Relaxed structures: SrZrFe4

Hydrostatic pressure was applied to SrZrFe4. The atoms and the lattice relaxed at each pressure.

SrZrFe4 (F-43m), spin-polarized, relaxed in PBE (Quantum ESPRESSO):
{"group": "F-43m", "cell": {"a": 7.31}, "sites": [["Fe", "16e", 0.1244, 0.1244, 0.6244], ["Sr", "4a", 0, 0, 0], ["Zr", "4c", 0.25, 0.25, 0.25]]}

SrZrFe4 (F-43m), at 4 GPa, spin-polarized, relaxed in PBE (Quantum ESPRESSO) (doubtful):
{"group": "F-43m", "cell": {"a": 7.213}, "sites": [["Fe", "16e", 0.1244, 0.1244, 0.6244], ["Sr", "4a", 0, 0, 0], ["Zr", "4c", 0.25, 0.25, 0.25]]}

SrZrFe4 (F-43m), at 8 GPa, spin-polarized, relaxed in PBE (Quantum ESPRESSO):
{"group": "F-43m", "cell": {"a": 7.118}, "sites": [["Fe", "16e", 0.1244, 0.1244, 0.6244], ["Sr", "4a", 0, 0, 0], ["Zr", "4c", 0.25, 0.25, 0.25]]}

SrZrFe4 (F-43m), at 12 GPa, spin-polarized, relaxed in PBE (Quantum ESPRESSO):
{"group": "F-43m", "cell": {"a": 7.037}, "sites": [["Fe", "16e", 0.1244, 0.1244, 0.6244], ["Sr", "4a", 0, 0, 0], ["Zr", "4c", 0.25, 0.25, 0.25]]}

SrZrFe4 (F-43m), at 16 GPa, spin-polarized, relaxed in PBE (Quantum ESPRESSO):
{"group": "F-43m", "cell": {"a": 6.973}, "sites": [["Fe", "16e", 0.1243, 0.1243, 0.6243], ["Sr", "4a", 0, 0, 0], ["Zr", "4c", 0.25, 0.25, 0.25]]}
